Relaxed structures: In3Se2S2

In In3Se2S2, a fraction x of the Se atoms was replaced by Te. Every composition used one cell of 14 atoms with 4 of these sites, and the atoms and the lattice relaxed.

In3Se2S2 (P-1), relaxed in r2SCAN (VASP):
{"group": "P-1", "cell": {"a": 3.89, "b": 6.738, "c": 6.776, "alpha": 97.93, "beta": 90.01, "gamma": 106.75}, "sites": [["In", "1a", 0, 0, 0], ["In", "2i", 0.2563, 0.5123, 0.7497], ["S", "2i", 0.3687, 0.7373, 0.1115], ["Se", "2i", 0.1244, 0.2488, 0.379]]}

In3Se2S2 (P-1), relaxed in PBEsol (VASP):
{"group": "P-1", "cell": {"a": 3.863, "b": 6.663, "c": 6.702, "alpha": 97.63, "beta": 90.02, "gamma": 106.81}, "sites": [["In", "1a", 0, 0, 0], ["In", "2i", 0.2586, 0.5173, 0.7502], ["S", "2i", 0.3692, 0.7382, 0.1141], ["Se", "2i", 0.1216, 0.2425, 0.3829]]}

In6TeSe3S4 (P1), relaxed in PBEsol (VASP):
14
Lattice="-6.4121 1.9393 -0.0218 0.0066 7.779 -0.0019 0.9312 -3.887 -6.7207" pbc="T T T"
In -5.457 1.929 -6.738
S -0.861 -1.939 -5.996
S -0.844 1.939 -5.964
In -2.596 0.002 -5.091
In -2.58 3.888 -5.056
Se -4.232 1.945 -4.19
Te -4.447 5.838 -4.074
Se -1.197 0.004 -2.58
Se -1.207 3.875 -2.54
In -2.877 1.934 -1.697
In -2.809 5.839 -1.638
S -4.621 3.881 -0.779
S -4.604 7.78 -0.759
In 0.008 0.016 -0.109

In3TeSeS2 (P-1), relaxed in PBEsol (VASP):
{"group": "P-1", "cell": {"a": 6.729, "b": 7.825, "c": 7.887, "alpha": 60.42, "beta": 75.7, "gamma": 73.26}, "sites": [["In", "1a", 0, 0, 0], ["In", "1c", 0, 0.5, 0], ["In", "2i", 0.4759, 0.7489, 0.7633], ["In", "2i", 0.4897, 0.2513, 0.749], ["S", "2i", 0.2618, 0.6278, 0.1129], ["S", "2i", 0.2676, 0.1311, 0.1047], ["Se", "2i", 0.2495, 0.6218, 0.626], ["Te", "2i", 0.2182, 0.1435, 0.6008]]}

In6Te3SeS4 (P1), relaxed in PBEsol (VASP):
14
Lattice="-6.4831 1.9682 -0.0451 0.0087 7.9011 -0.0058 0.918 -3.9444 -6.8821" pbc="T T T"
In -5.53 5.899 -6.928
S -0.908 -1.976 -6.172
S -0.884 1.981 -6.154
In -2.641 -0.015 -5.291
In -2.585 3.975 -5.236
Te -4.423 1.991 -4.265
Te -4.457 5.931 -4.206
Te -1.093 -0.009 -2.703
Se -1.267 3.944 -2.578
In -2.911 1.986 -1.687
In -2.888 5.904 -1.653
S -4.664 3.952 -0.787
S -4.647 7.888 -0.76
In 0.006 3.974 -0.116
